Relaxed structures: Na2Au

In Na2Au, every Au atom was replaced by Li, Zn or In. Each began in the structure of Na2Au, and the atoms and the lattice relaxed within its symmetry.

Na2Au (I4/mcm), relaxed in PBEsol (our DFT code):
{"group": "I4/mcm", "cell": {"a": 7.28, "c": 5.56}, "sites": [["Au", "4a", 0, 0, 0.25], ["Na", "8h", 0.1722, 0.3278, 0]]}

Na2Au (I4/mcm), relaxed in PBEsol+D3(BJ) (VASP):
{"group": "I4/mcm", "cell": {"a": 7.048, "c": 5.488}, "sites": [["Au", "4a", 0, 0, 0.25], ["Na", "8h", 0.1678, 0.3322, 0]]}

Na2Au (I4/mcm), relaxed in r2SCAN (our DFT code):
{"group": "I4/mcm", "cell": {"a": 7.28, "c": 5.635}, "sites": [["Au", "4a", 0, 0, 0.25], ["Na", "8h", 0.1744, 0.3256, 0]]}

Na2Au (I4/mcm), relaxed in optB88-vdW (SIESTA):
{"group": "I4/mcm", "cell": {"a": 7.246, "c": 5.764}, "sites": [["Au", "4a", 0, 0, 0.25], ["Na", "8h", 0.1719, 0.3281, 0]]}

Na2Li (I4/mcm), relaxed in PBEsol (our DFT code):
{"group": "I4/mcm", "cell": {"a": 7.798, "c": 6.262}, "sites": [["Li", "4a", 0, 0, 0.25], ["Na", "8h", 0.1601, 0.3399, 0]]}

Na2Li (I4/mcm), relaxed in PBEsol+D3(BJ) (VASP):
{"group": "I4/mcm", "cell": {"a": 7.537, "c": 6.07}, "sites": [["Li", "4a", 0, 0, 0.25], ["Na", "8h", 0.1582, 0.3418, 0]]}

Na2Li (I4/mcm), relaxed in r2SCAN (our DFT code):
{"group": "I4/mcm", "cell": {"a": 7.933, "c": 6.274}, "sites": [["Li", "4a", 0, 0, 0.25], ["Na", "8h", 0.159, 0.341, 0]]}

Na2Li (I4/mcm), relaxed in optB88-vdW (SIESTA):
{"group": "I4/mcm", "cell": {"a": 7.744, "c": 6.283}, "sites": [["Li", "4a", 0, 0, 0.25], ["Na", "8h", 0.1615, 0.3385, 0]]}

Na2Zn (I4/mcm), relaxed in PBEsol (our DFT code):
{"group": "I4/mcm", "cell": {"a": 7.928, "c": 4.923}, "sites": [["Na", "8h", 0.1611, 0.3389, 0], ["Zn", "4a", 0, 0, 0.25]]}

Na2Zn (I4/mcm), relaxed in PBEsol+D3(BJ) (VASP):
{"group": "I4/mcm", "cell": {"a": 7.63, "c": 4.868}, "sites": [["Na", "8h", 0.1603, 0.3397, 0], ["Zn", "4a", 0, 0, 0.25]]}

Na2Zn (I4/mcm), relaxed in r2SCAN (our DFT code):
{"group": "I4/mcm", "cell": {"a": 7.973, "c": 4.933}, "sites": [["Na", "8h", 0.1625, 0.3375, 0], ["Zn", "4a", 0, 0, 0.25]]}

Na2Zn (I4/mcm), relaxed in optB88-vdW (SIESTA):
{"group": "I4/mcm", "cell": {"a": 7.755, "c": 5.029}, "sites": [["Na", "8h", 0.1619, 0.3381, 0], ["Zn", "4a", 0, 0, 0.25]]}

Na2In (I4/mcm), relaxed in PBEsol (our DFT code):
{"group": "I4/mcm", "cell": {"a": 7.945, "c": 5.905}, "sites": [["In", "4a", 0, 0, 0.25], ["Na", "8h", 0.1661, 0.3339, 0]]}

Na2In (I4/mcm), relaxed in PBEsol+D3(BJ) (VASP):
{"group": "I4/mcm", "cell": {"a": 7.692, "c": 5.818}, "sites": [["In", "4a", 0, 0, 0.25], ["Na", "8h", 0.1621, 0.3379, 0]]}

Na2In (I4/mcm), relaxed in r2SCAN (our DFT code):
{"group": "I4/mcm", "cell": {"a": 7.991, "c": 5.958}, "sites": [["In", "4a", 0, 0, 0.25], ["Na", "8h", 0.1694, 0.3306, 0]]}

Na2In (I4/mcm), relaxed in optB88-vdW (SIESTA):
{"group": "I4/mcm", "cell": {"a": 7.941, "c": 6.034}, "sites": [["In", "4a", 0, 0, 0.25], ["Na", "8h", 0.1664, 0.3336, 0]]}

Na2Zn (I4/mcm), held on the lattice of Na2Au, relaxed in PBEsol (our DFT code):
{"group": "I4/mcm", "cell": {"a": 7.28, "c": 5.56}, "sites": [["Na", "8h", 0.164, 0.336, 0], ["Zn", "4a", 0, 0, 0.25]]}

Na2Zn (I4/mcm), held on the lattice of Na2Au, relaxed in PBEsol+D3(BJ) (VASP):
{"group": "I4/mcm", "cell": {"a": 7.048, "c": 5.489}, "sites": [["Na", "8h", 0.1614, 0.3386, 0], ["Zn", "4a", 0, 0, 0.25]]}

Na2Zn (I4/mcm), held on the lattice of Na2Au, relaxed in r2SCAN (our DFT code):
{"group": "I4/mcm", "cell": {"a": 7.28, "c": 5.635}, "sites": [["Na", "8h", 0.1651, 0.3349, 0], ["Zn", "4a", 0, 0, 0.25]]}

Na2Zn (I4/mcm), held on the lattice of Na2Au, relaxed in optB88-vdW (SIESTA):
{"group": "I4/mcm", "cell": {"a": 7.245, "c": 5.764}, "sites": [["Na", "8h", 0.1647, 0.3353, 0], ["Zn", "4a", 0, 0, 0.25]]}
